Crystal record: Mg4Pd5Bi4 (R3m)

The starting structure is a calculated one from the Open Quantum Materials Database.

How was it computed?
Our DFT code relaxed the cell in r2SCAN, with our DFT code's soft PAW datasets, plane waves to 500 eV, Gaussian smearing of 0.1 eV. A copy was also relaxed with the machine-learned potential PET-OMat-S, the hybrid HSE06 (our DFT code) and the hybrid HISS (our DFT code).

Computing times, on virtual CPUs of a shared AMD EPYC server
Method | k-points | One run
r2SCAN (our DFT code) | 8×8×8 | 2.6 min on 2 CPUs
r2SCAN (VASP) | 8×8×8 | not given
MS-B86bl (VASP) | 8×8×8 | not given
r2SCAN+SOC (our DFT code) | 8×8×8 | 2.1 min on 6 CPUs
HSE06 (our DFT code) | 8×8×8 | 2.4 min on 16 CPUs
HISS (our DFT code) | 8×8×8 | 2.1 min on 16 CPUs
PET-OMat-S | n/a | under 1 s on 1 CPU
One run is the wall time to compute the 13-atom cell from scratch, at fixed geometry with those k-points, plus any analysis of its bands, orbitals and charges, which differs between methods.

HSE06 tends to make a metal's bands too wide and its moments too large, so a GGA is often nearer to measurement. HISS tends to make a metal's bands too wide and its moments too large, so a GGA is often nearer to measurement. HISS is a doubly range-separated hybrid on PBE, with exact exchange only at middle range. The density of states is a broadened average over interpolated bands, and can be 20% or more from the value at the Fermi level itself.

Where are the atoms?
data_Mg4Pd5Bi4
_symmetry_space_group_name_H-M 'R3m'
_symmetry_Int_Tables_number 160
_cell_length_a 4.615
_cell_length_b 4.615
_cell_length_c 44.867
_cell_angle_alpha 90
_cell_angle_beta 90
_cell_angle_gamma 120
loop_
_atom_site_label
_atom_site_fract_x
_atom_site_fract_y
_atom_site_fract_z
Mg1 0 0 0
Mg2 0 0 0.2455
Mg3 0 0 0.4962
Mg4 0 0 0.747
Pd1 0 0 0.0603
Pd2 0 0 0.311
Pd3 0 0 0.5607
Pd4 0 0 0.8086
Pd5 0 0 0.934
Bi1 0 0 0.1226
Bi2 0 0 0.3735
Bi3 0 0 0.6244
Bi4 0 0 0.8705

What is known of its stability?
At 0 K, PET-OMat-S finds no imaginary vibration in a supercell of 52 atoms.

What does the calculation predict?
Formation energy (eV/atom): r2SCAN gives −0.490, PET-OMat-S gives −0.456, HSE06 gives −0.631
Bulk modulus (GPa): PET-OMat-S gives 74
Density of states within 0.4 eV of E_F (states/eV per atom): r2SCAN gives 0.34, HSE06 gives 0.30, HISS gives 0.29